Relaxed structures: Cu2V2O7

Films of Cu2V2O7 with (010) faces were cut to different thicknesses. Each has the bulk's composition, and bare surfaces. The in-plane lattice was held at the bulk's, and all atoms relaxed.

Cu2V2O7 (Fdd2), spin-polarized, not the ground state, relaxed in HSE06:
{"group": "Fdd2", "cell": {"a": 8.783, "b": 20.533, "c": 6.36}, "sites": [["Cu", "16b", 0.1205, 0.0863, 0.0014], ["O", "8a", 0, 0, 0.3959], ["O", "16b", 0.0468, 0.2491, 0.2701], ["O", "16b", 0.0566, 0.3556, 0.5325], ["O", "16b", 0.0981, 0.0866, 0.702], ["V", "16b", 0.0984, 0.2993, 0.7301]]}

Cu2V2O7 (Fdd2), spin-polarized, not the ground state, relaxed in PBEsol:
{"group": "Fdd2", "cell": {"a": 8.787, "b": 20.302, "c": 6.315}, "sites": [["Cu", "16b", 0.1221, 0.0867, 0.0014], ["O", "8a", 0, 0, 0.3919], ["O", "16b", 0.0474, 0.2507, 0.2712], ["O", "16b", 0.0574, 0.3584, 0.5314], ["O", "16b", 0.0968, 0.0879, 0.7046], ["V", "16b", 0.0984, 0.2996, 0.7295]]}

Cu2V2O7 (Fdd2), spin-polarized, not the ground state, relaxed in r2SCAN:
{"group": "Fdd2", "cell": {"a": 8.65, "b": 20.434, "c": 6.367}, "sites": [["Cu", "16b", 0.121, 0.0862, 0.0001], ["O", "8a", 0, 0, 0.3956], ["O", "16b", 0.0531, 0.2487, 0.2709], ["O", "16b", 0.059, 0.3569, 0.5302], ["O", "16b", 0.0965, 0.0883, 0.704], ["V", "16b", 0.097, 0.3001, 0.7311]]}

Cu2V2O7 (Fdd2), spin-polarized, not the ground state, relaxed in r2SCAN+D3(BJ):
{"group": "Fdd2", "cell": {"a": 8.5, "b": 20.419, "c": 6.378}, "sites": [["Cu", "16b", 0.1189, 0.0854, 0.9994], ["O", "8a", 0, 0, 0.3979], ["O", "16b", 0.0581, 0.2476, 0.2706], ["O", "16b", 0.0616, 0.3568, 0.5288], ["O", "16b", 0.0959, 0.0888, 0.7042], ["V", "16b", 0.0959, 0.3007, 0.7321]]}

The (010) surface of Cu2V2O7 (Fdd2), 5.1 Å film, spin-polarized, not the ground state, relaxed in HSE06:
11
Lattice="5.423 0.0158 0 -1.7116 5.1459 0 0 0 17.4006" pbc="T T F"
O 1.779 0.347 6.637
O 3.86 3.241 6.637
Cu 2.853 1.77 7.07
V -0.664 4.299 7.575
O 0.476 3.479 8.481
O 3.667 5.1 8.7
O 3.146 1.559 8.92
V 4.287 0.739 9.825
Cu 0.77 3.268 10.331
O -0.237 1.797 10.764
O 1.844 4.691 10.764

The (010) surface of Cu2V2O7 (Fdd2), 5.1 Å film, spin-polarized, not the ground state, relaxed in r2SCAN:
11
Lattice="5.369 0.0608 0 -1.6517 5.1089 0 0 0 17.4006" pbc="T T F"
O 1.781 0.369 6.631
O 3.846 3.24 6.631
Cu 2.829 1.793 7.08
V -0.604 4.261 7.568
O 0.556 3.427 8.473
O 3.673 5.108 8.7
O 3.072 1.618 8.927
V 4.232 0.785 9.833
Cu 0.799 3.253 10.32
O -0.218 1.806 10.77
O 1.847 4.677 10.77

The (010) surface of Cu2V2O7 (Fdd2), 5.1 Å film, spin-polarized, not the ground state, relaxed in r2SCAN+D3(BJ):
11
Lattice="5.316 0.1044 0 -1.5935 5.0726 0 0 0 17.4006" pbc="T T F"
O 1.764 0.388 6.63
O 3.827 3.257 6.63
Cu 2.795 1.823 7.096
V -0.556 4.232 7.557
O 0.61 3.394 8.453
O 3.678 5.115 8.7
O 3.023 1.659 8.948
V 4.189 0.821 9.843
Cu 0.838 3.23 10.305
O -0.194 1.796 10.77
O 1.869 4.665 10.77

The (010) surface of Cu2V2O7 (Fdd2), 10.2 Å film, spin-polarized, not the ground state, relaxed in HSE06:
22
Lattice="5.423 0.0158 0 -1.7116 5.1459 0 0 0 22.4766" pbc="T T F"
O 4.073 3.122 6.54
O 1.746 0.389 6.775
Cu 2.961 1.742 7.02
V -0.721 4.269 7.601
O 3.29 4.913 8.508
O 0.318 3.617 8.691
O 3.254 1.817 8.883
V 4.246 0.762 9.708
Cu 1.024 3.154 10.436
O 0.035 1.528 10.544
O 1.552 4.976 10.802
O 2.408 2.403 11.675
O -0.821 4.101 11.933
Cu 1.88 0.581 12.041
V 3.391 3.335 12.768
O 2.399 4.39 13.594
O 1.174 1.045 13.786
O 4.146 2.34 13.968
V 0.135 1.696 14.876
Cu 2.105 4.315 15.457
O 0.89 2.962 15.702
O 4.929 0.549 15.937

The (010) surface of Cu2V2O7 (Fdd2), 10.2 Å film, spin-polarized, not the ground state, relaxed in PBEsol:
22
Lattice="5.4104 -0.0009 0 -1.7234 5.1286 0 0 0 22.4766" pbc="T T F"
O 4.088 3.049 6.578
O 1.767 0.378 6.811
Cu 2.976 1.699 7.064
V -0.741 4.249 7.647
O 3.213 4.896 8.486
O 0.274 3.636 8.815
O 3.212 1.851 8.922
V 4.221 0.758 9.719
Cu 1.02 3.13 10.46
O 0.067 1.514 10.559
O 1.539 4.93 10.861
O 2.401 2.365 11.616
O -0.795 4.078 11.918
Cu 1.881 0.566 12.017
V 3.36 3.322 12.758
O 2.35 4.416 13.555
O 1.135 1.072 13.661
O 4.075 2.332 13.99
V 0.121 1.685 14.83
Cu 2.114 4.263 15.413
O 0.906 2.943 15.665
O 4.949 0.485 15.899

The (010) surface of Cu2V2O7 (Fdd2), 10.2 Å film, spin-polarized, not the ground state, relaxed in r2SCAN:
22
Lattice="5.369 0.0608 0 -1.6517 5.1089 0 0 0 22.4766" pbc="T T F"
O 4.087 3.098 6.562
O 1.772 0.397 6.789
Cu 2.967 1.746 7.07
V -0.682 4.246 7.61
O 3.228 4.971 8.433
O 0.315 3.616 8.774
O 3.15 1.916 8.938
V 4.19 0.821 9.711
Cu 1.082 3.106 10.432
O 0.09 1.492 10.541
O 1.615 4.926 10.815
O 2.441 2.371 11.662
O -0.736 4.046 11.935
Cu 1.907 0.552 12.045
V 3.365 3.375 12.766
O 2.324 4.471 13.538
O 1.141 1.061 13.703
O 4.054 2.417 14.044
V 0.144 1.692 14.866
Cu 2.141 4.301 15.407
O 0.946 2.952 15.688
O 4.913 0.544 15.914

The (010) surface of Cu2V2O7 (Fdd2), 10.2 Å film, spin-polarized, not the ground state, relaxed in r2SCAN+D3(BJ):
22
Lattice="5.316 0.1044 0 -1.5935 5.0726 0 0 0 22.4766" pbc="T T F"
O 4.075 3.109 6.575
O 1.768 0.407 6.792
Cu 2.948 1.765 7.095
V -0.643 4.226 7.607
O 3.207 5.013 8.4
O 0.334 3.6 8.787
O 3.08 1.97 8.971
V 4.144 0.867 9.716
Cu 1.143 3.064 10.406
O 0.116 1.47 10.53
O 1.67 4.887 10.807
O 2.467 2.351 11.669
O -0.681 4.006 11.946
Cu 1.94 0.528 12.07
V 3.348 3.403 12.761
O 2.283 4.507 13.506
O 1.131 1.064 13.69
O 4.004 2.476 14.076
V 0.154 1.69 14.869
Cu 2.151 4.302 15.381
O 0.971 2.943 15.685
O 4.872 0.573 15.902

The (010) surface of Cu2V2O7 (Fdd2), 15.2 Å film, spin-polarized, not the ground state, relaxed in HSE06:
33
Lattice="5.423 0.0158 0 -1.7116 5.1459 0 0 0 27.5526" pbc="T T F"
O 4.037 3.155 6.505
O 1.708 0.422 6.747
Cu 2.927 1.773 6.987
V -0.757 4.299 7.569
O 3.257 4.937 8.483
O 0.283 3.645 8.658
O 3.231 1.847 8.847
V 4.215 0.791 9.68
Cu 1 3.185 10.395
O 0.009 1.552 10.519
O 1.514 5.012 10.77
O 2.37 2.451 11.61
Cu 1.833 0.629 11.991
O -0.825 4.121 12
V 3.402 3.26 12.767
O 1.337 1.139 13.797
O 4.181 2.051 13.776
O 2.51 4.211 13.755
V 0.151 1.682 14.785
O 0.602 3.096 15.553
Cu 1.869 4.519 15.562
O 5.136 0.462 15.943
O 2.413 0.45 16.783
O 3.324 3.083 17.033
Cu -0.867 4.527 17.158
V 2.976 1.682 17.872
O 4.29 1.085 18.706
O -0.202 3.994 18.895
O 1.788 2.078 19.069
V 0.749 3.216 19.983
Cu 4.316 0.774 20.566
O 1.711 4.335 20.806
O -0.15 2.25 21.048

The (010) surface of Cu2V2O7 (Fdd2), 15.2 Å film, spin-polarized, not the ground state, relaxed in PBEsol:
33
Lattice="5.4104 -0.0009 0 -1.7234 5.1286 0 0 0 27.5526" pbc="T T F"
O 4.032 3.096 6.567
O 1.717 0.423 6.809
Cu 2.926 1.743 7.059
V -0.79 4.29 7.64
O 3.173 4.933 8.496
O 0.226 3.668 8.802
O 3.176 1.89 8.913
V 4.178 0.797 9.724
Cu 0.974 3.175 10.445
O 0.022 1.549 10.58
O 1.491 4.976 10.856
O 2.351 2.425 11.582
Cu 1.817 0.627 11.997
O -0.816 4.111 12.001
V 3.38 3.232 12.776
O 1.34 1.13 13.759
O 4.147 2.005 13.776
O 2.488 4.194 13.794
V 0.144 1.669 14.776
O 0.59 3.1 15.551
Cu 1.859 4.486 15.555
O 5.117 0.436 15.971
O 2.399 0.433 16.696
O 3.305 3.078 16.973
Cu -0.867 4.499 17.107
V 2.993 1.65 17.829
O 4.347 1.048 18.639
O -0.162 3.946 18.75
O 1.822 2.015 19.057
V 0.751 3.181 19.912
Cu 4.288 0.764 20.494
O 1.698 4.327 20.743
O -0.192 2.244 20.985

The (010) surface of Cu2V2O7 (Fdd2), 15.2 Å film, spin-polarized, not the ground state, relaxed in r2SCAN:
33
Lattice="5.369 0.0608 0 -1.6517 5.1089 0 0 0 27.5526" pbc="T T F"
O 4.02 3.154 6.532
O 1.709 0.449 6.766
Cu 2.905 1.798 7.042
V -0.742 4.295 7.585
O 3.179 5.014 8.427
O 0.26 3.657 8.74
O 3.105 1.961 8.907
V 4.135 0.869 9.697
Cu 1.023 3.166 10.399
O 0.032 1.541 10.542
O 1.549 4.985 10.795
O 2.368 2.435 11.599
Cu 1.813 0.632 11.997
O -0.766 4.097 11.981
V 3.386 3.286 12.76
O 1.382 1.113 13.8
O 4.152 2.072 13.776
O 2.474 4.249 13.752
V 0.178 1.671 14.793
O 0.617 3.102 15.571
Cu 1.88 4.505 15.555
O 5.065 0.496 15.954
O 2.374 0.471 16.758
O 3.31 3.106 17.011
Cu -0.835 4.501 17.153
V 3.018 1.672 17.856
O 4.381 1.043 18.646
O -0.127 3.935 18.812
O 1.882 2.025 19.125
V 0.797 3.188 19.968
Cu 4.29 0.802 20.511
O 1.74 4.348 20.787
O -0.149 2.23 21.02

The (010) surface of Cu2V2O7 (Fdd2), 15.2 Å film, spin-polarized, not the ground state, relaxed in r2SCAN+D3(BJ):
33
Lattice="5.316 0.1044 0 -1.5935 5.0726 0 0 0 27.5526" pbc="T T F"
O 3.986 3.183 6.543
O 1.686 0.474 6.768
Cu 2.866 1.834 7.066
V -0.723 4.291 7.58
O 3.14 5.073 8.396
O 0.258 3.655 8.752
O 3.015 2.031 8.937
V 4.067 0.932 9.703
Cu 1.056 3.144 10.378
O 0.034 1.536 10.538
O 1.582 4.964 10.786
O 2.371 2.426 11.603
Cu 1.813 0.627 12.014
O -0.722 4.07 11.978
V 3.373 3.308 12.751
O 2.448 4.272 13.731
O 1.409 1.093 13.822
O 4.133 2.104 13.776
V 0.201 1.662 14.801
Cu 1.879 4.507 15.539
O 0.633 3.095 15.574
O 4.999 0.536 15.949
O 2.341 0.492 16.767
O 3.306 3.11 17.015
Cu -0.811 4.486 17.175
V 3.044 1.668 17.85
O 4.42 1.021 18.615
O -0.072 3.893 18.801
O 1.948 2.004 19.156
V 0.843 3.165 19.972
Cu 4.281 0.817 20.487
O 1.774 4.338 20.785
O -0.113 2.203 21.01
